Relaxed structures: Cd2ZnSSe2

Films of Cd2ZnSSe2 with (010) faces were cut to different thicknesses. Each has the bulk's composition, and bare surfaces. Indices refer to the conventional cell of the ordered crystal (Cm). The in-plane lattice was held at the bulk's, and all atoms relaxed.

Cd2ZnSSe2 (Cm), relaxed in PBE (Quantum ESPRESSO):
{"group": "Cm", "cell": {"a": 13.913, "b": 4.197, "c": 5.973, "beta": 115.17}, "sites": [["Cd", "2a", 0.0025, 0, 0.0099], ["Cd", "2a", 0.1707, 0.5, 0.6575], ["S", "2a", 0.175, 0, 0.4117], ["Se", "2a", 0.3318, 0.5, 0.1092], ["Se", "2a", 0.4927, 0, 0.7265], ["Zn", "2a", 0.3273, 0, 0.3351]]}

The (010) surface of Cd2ZnSSe2 (Cm), 4.2 Å film, relaxed in PBE (Quantum ESPRESSO):
12
Lattice="12.5927 -0.0002 0 -0.0262 5.9729 0 0 0 15.0996" pbc="T T F"
Se 0.145 4.174 6.241
Se 8.341 4.424 6.218
S 4.053 4.18 6.5
Cd 10.466 3.189 7.12
Zn 2.125 3.211 7.271
Cd 6.254 3.219 7.251
Zn 8.434 0.225 7.828
Cd 12.564 0.233 7.849
Cd 4.182 0.203 7.98
S 10.363 1.194 8.599
Se 6.454 1.187 8.859
Se 2.057 1.438 8.882

The (010) surface of Cd2ZnSSe2 (Cm), 6.3 Å film, relaxed in PBE (Quantum ESPRESSO):
18
Lattice="12.5927 -0.0002 0 -0.0262 5.9729 0 0 0 17.1993" pbc="T T F"
Se 0.101 4.389 6.272
S 4.04 4.376 6.401
Se 8.4 4.597 6.397
Cd 10.499 3.119 6.894
Zn 2.126 3.276 6.945
Cd 6.215 3.25 6.871
Se 6.393 1.242 8.6
S 10.403 1.226 8.6
Se 2.076 1.481 8.6
Cd 4.127 5.73 8.6
Cd 12.534 5.74 8.6
Zn 8.449 5.762 8.6
Cd 10.499 3.119 10.305
Zn 2.126 3.276 10.255
Cd 6.215 3.25 10.329
S 4.04 4.376 10.798
Se 8.4 4.597 10.802
Se 0.101 4.389 10.927

The (010) surface of Cd2ZnSSe2 (Cm), 8.4 Å film, relaxed in PBE (Quantum ESPRESSO):
24
Lattice="12.5927 -0.0002 0 -0.0262 5.9729 0 0 0 19.2989" pbc="T T F"
Se 0.125 4.345 6.226
Se 8.394 4.618 6.331
S 4.028 4.347 6.392
Cd 10.492 3.206 7.002
Cd 6.227 3.311 6.978
Zn 2.127 3.282 7.066
Zn 8.439 5.906 8.419
Cd 12.536 5.866 8.39
Cd 4.125 5.793 8.469
S 10.397 1.295 8.641
Se 6.38 1.303 8.661
Se 2.09 1.525 8.739
Se 0.071 4.29 10.638
Se 8.373 4.511 10.56
S 4.087 4.281 10.658
Cd 10.434 2.807 10.83
Zn 2.155 2.92 10.88
Cd 6.253 2.879 10.909
Zn 8.437 0.296 12.233
Cd 4.208 0.219 12.297
Cd 12.537 0.325 12.321
S 10.338 1.36 12.907
Se 2.11 1.631 12.968
Se 6.434 1.358 13.073
